Relaxed structures: WAl5

Superlattices of WAl5 and NbAl5 were built with (0001) interfaces. Each has n planes of W and then n of Nb, and n was varied. Each stands free: its atoms and lattice relaxed, so the two kinds of layer share one in-plane lattice. The two pure crystals are given unstrained, in the same structure.

NbWAl10 (P312), 1 + 1 superlattice, relaxed in PBEsol (GPAW):
{"group": "P312", "cell": {"a": 4.926, "c": 8.908}, "sites": [["Al", "1b", 0, 0, 0.5], ["Al", "1c", "1/3", "2/3", 0], ["Al", "1d", "1/3", "2/3", 0.5], ["Al", "1e", "2/3", "1/3", 0], ["Al", "6l", 0.3385, 0.0047, 0.7485], ["Nb", "1a", 0, 0, 0], ["W", "1f", "2/3", "1/3", 0.5]]}

NbWAl10 (P312), 1 + 1 superlattice, relaxed in LAK (VASP):
{"group": "P312", "cell": {"a": 4.927, "c": 8.929}, "sites": [["Al", "1b", 0, 0, 0.5], ["Al", "1c", "1/3", "2/3", 0], ["Al", "1d", "1/3", "2/3", 0.5], ["Al", "1e", "2/3", "1/3", 0], ["Al", "6l", 0.3405, 0.0026, 0.748], ["Nb", "1a", 0, 0, 0], ["W", "1f", "2/3", "1/3", 0.5]]}

NbAl5 (P6322), relaxed in PBEsol (GPAW):
{"group": "P6_322", "cell": {"a": 4.98, "c": 8.969}, "sites": [["Al", "2b", 0, 0, 0.25], ["Al", "2d", "1/3", "2/3", 0.75], ["Al", "6g", 0, 0.3359, 0.5], ["Nb", "2c", "1/3", "2/3", 0.25]]}
